Computed properties of Au2In2Bi (P-3m1)

Au2In2Bi was modelled from Au2In2Sb (P-3m1; itself made from Au3In2 by substitution) by replacing Sb by Bi.

r2SCAN: meta-GGA DFT (VASP), gave the structure
PBEsol: plane-wave DFT (VASP), relaxed for itself
PET-MAD-S 1.6: machine-learned potential, relaxed for itself

Computing times, on virtual CPUs of a shared Intel Xeon server
Method | k-points | One run
r2SCAN (VASP) | 9×9×5 | not given
r2SCAN (GPAW) | 9×9×5 | 75 s on 8 CPUs
PBEsol (VASP) | 9×9×5 | not given
rMS-RPBEl (VASP) | 9×9×5 | not given
revTPSS (VASP) | 9×9×5 | not given
PET-MAD-S 1.6 | n/a | under 1 s on 1 CPU
One run is the wall time to compute the 5-atom cell from scratch, at fixed geometry with those k-points, plus any analysis of its bands, orbitals and charges, which differs between methods.

The density of states is a broadened average over interpolated bands, and can be 20% or more from the value at the Fermi level itself.

The crystal is trigonal (P-3m1). Its primitive cell in fractional coordinates:
a, b, c = 4.583, 4.583, 6.914 Å; α, β, γ = 90°, 90°, 120°
In 0.6667 0.3333 0.3503
In 0.3333 0.6667 0.6497
Bi 0 0 0
Au 0.6667 0.3333 0.7675
Au 0.3333 0.6667 0.2325

At 0 K, PET-MAD-S 1.6 finds no imaginary vibration in a supercell of 40 atoms.

Property | Method and value
Formation energy (eV/atom) | r2SCAN gives −0.149, PBEsol gives −0.124, PET-MAD-S 1.6 gives −0.164
Volume per atom (Å³) | r2SCAN gives 25.15, PBEsol gives 24.46, PET-MAD-S 1.6 gives 24.84
Bulk modulus (GPa) | PET-MAD-S 1.6 gives 68
Density of states within 0.4 eV of E_F (states/eV per atom) | r2SCAN gives 0.39, PBEsol gives 0.41

It has no band gap in r2SCAN.